Relaxed structures: Co3Ni

Hydrostatic pressure was applied to Co3Ni. The atoms and the lattice relaxed at each pressure.

Co3Ni (P-6m2), at 4 GPa, spin-polarized, relaxed in PBEsol (VASP) (doubtful: differences from other cells or methods may come from unequal k-meshes, smearings or other settings):
{"group": "P-6m2", "cell": {"a": 2.439, "c": 7.905}, "sites": [["Co", "1a", 0, 0, 0], ["Co", "2h", "1/3", "2/3", 0.2484], ["Ni", "1b", 0, 0, 0.5]]}

Co3Ni (P-6m2), at 16 GPa, spin-polarized, relaxed in PBEsol (VASP) (doubtful: differences from other cells or methods may come from unequal k-meshes, smearings or other settings):
{"group": "P-6m2", "cell": {"a": 2.406, "c": 7.791}, "sites": [["Co", "1a", 0, 0, 0], ["Co", "2h", "1/3", "2/3", 0.2486], ["Ni", "1b", 0, 0, 0.5]]}
